Relaxed structures: NbMoCr2N2

One point defect at a time was put into NbMoCr2N2: N vacancy (next to 1 Cr, 4 Mo and 1 Nb); Nb-on-Cr antisite (site 2 of 2). The perfect cell has 24 atoms. Its lattice was held, and the atoms relaxed.

NbMoCr2N2 (P4mm), relaxed in r2SCAN (VASP):
{"group": "P4mm", "cell": {"a": 2.982, "c": 7.306}, "sites": [["Cr", "1a", 0, 0, 0.4145], ["Cr", "1b", 0.5, 0.5, 0.592], ["Mo", "1a", 0, 0, 0.8201], ["N", "1a", 0, 0, 0.132], ["N", "1b", 0.5, 0.5, 0.8626], ["Nb", "1b", 0.5, 0.5, 0.1787]]}

NbMoCr2N2 (P4mm), relaxed in PBEsol (VASP):
{"group": "P4mm", "cell": {"a": 2.973, "c": 7.216}, "sites": [["Cr", "1a", 0, 0, 0.4135], ["Cr", "1b", 0.5, 0.5, 0.5925], ["Mo", "1a", 0, 0, 0.8243], ["N", "1a", 0, 0, 0.1338], ["N", "1b", 0.5, 0.5, 0.8608], ["Nb", "1b", 0.5, 0.5, 0.1751]]}

A neutral N vacancy (next to 1 Cr, 4 Mo and 1 Nb) in NbMoCr2N2 (P4mm), 24-atom cell, relaxed in r2SCAN (VASP):
{"group": "I4mm", "cell": {"a": 5.965, "c": 14.611}, "sites": [["Cr", "2a", 0, 0, 0.2052], ["Cr", "2a", 0, 0, 0.7073], ["Cr", "4b", 0, 0.5, 0.2037], ["Cr", "8c", 0.2484, 0.2484, 0.7905], ["Mo", "8c", 0.232, 0.232, 0.0865], ["N", "2a", 0, 0, 0.5758], ["N", "4b", 0, 0.5, 0.0691], ["N", "8c", 0.2492, 0.2492, 0.4324], ["Nb", "2a", 0, 0, 0.4162], ["Nb", "2a", 0, 0, 0.924], ["Nb", "4b", 0, 0.5, 0.409]]}

A neutral N vacancy (next to 1 Cr, 4 Mo and 1 Nb) in NbMoCr2N2 (P4mm), 24-atom cell, relaxed in PBEsol (VASP):
{"group": "I4mm", "cell": {"a": 5.947, "c": 14.432}, "sites": [["Cr", "2a", 0, 0, 0.2046], ["Cr", "2a", 0, 0, 0.7071], ["Cr", "4b", 0, 0.5, 0.2033], ["Cr", "8c", 0.2488, 0.2488, 0.7914], ["Mo", "8c", 0.2338, 0.2338, 0.085], ["N", "2a", 0, 0, 0.5757], ["N", "4b", 0, 0.5, 0.0693], ["N", "8c", 0.2494, 0.2494, 0.4318], ["Nb", "2a", 0, 0, 0.4176], ["Nb", "2a", 0, 0, 0.925], ["Nb", "4b", 0, 0.5, 0.411]]}

A neutral Nb-on-Cr antisite (site 2 of 2) in NbMoCr2N2 (P4mm), 24-atom cell, relaxed in r2SCAN (VASP):
{"group": "I4mm", "cell": {"a": 5.965, "c": 14.611}, "sites": [["Cr", "2a", 0, 0, 0.0432], ["Cr", "4b", 0, 0.5, 0.0428], ["Cr", "8c", 0.2422, 0.2422, 0.9525], ["Mo", "2a", 0, 0, 0.3389], ["Mo", "2a", 0, 0, 0.8384], ["Mo", "4b", 0, 0.5, 0.3394], ["N", "2a", 0, 0, 0.183], ["N", "2a", 0, 0, 0.6893], ["N", "4b", 0, 0.5, 0.1844], ["N", "8c", 0.2487, 0.2487, 0.3183], ["Nb", "2a", 0, 0, 0.54], ["Nb", "8c", 0.2483, 0.2483, 0.1627]]}

A neutral Nb-on-Cr antisite (site 2 of 2) in NbMoCr2N2 (P4mm), 24-atom cell, relaxed in PBEsol (VASP):
{"group": "I4mm", "cell": {"a": 5.947, "c": 14.432}, "sites": [["Cr", "2a", 0, 0, 0.0439], ["Cr", "4b", 0, 0.5, 0.0433], ["Cr", "8c", 0.2421, 0.2421, 0.9523], ["Mo", "2a", 0, 0, 0.3369], ["Mo", "2a", 0, 0, 0.837], ["Mo", "4b", 0, 0.5, 0.3374], ["N", "2a", 0, 0, 0.1823], ["N", "2a", 0, 0, 0.6889], ["N", "4b", 0, 0.5, 0.1835], ["N", "8c", 0.2491, 0.2491, 0.3192], ["Nb", "2a", 0, 0, 0.5399], ["Nb", "8c", 0.2483, 0.2483, 0.1643]]}
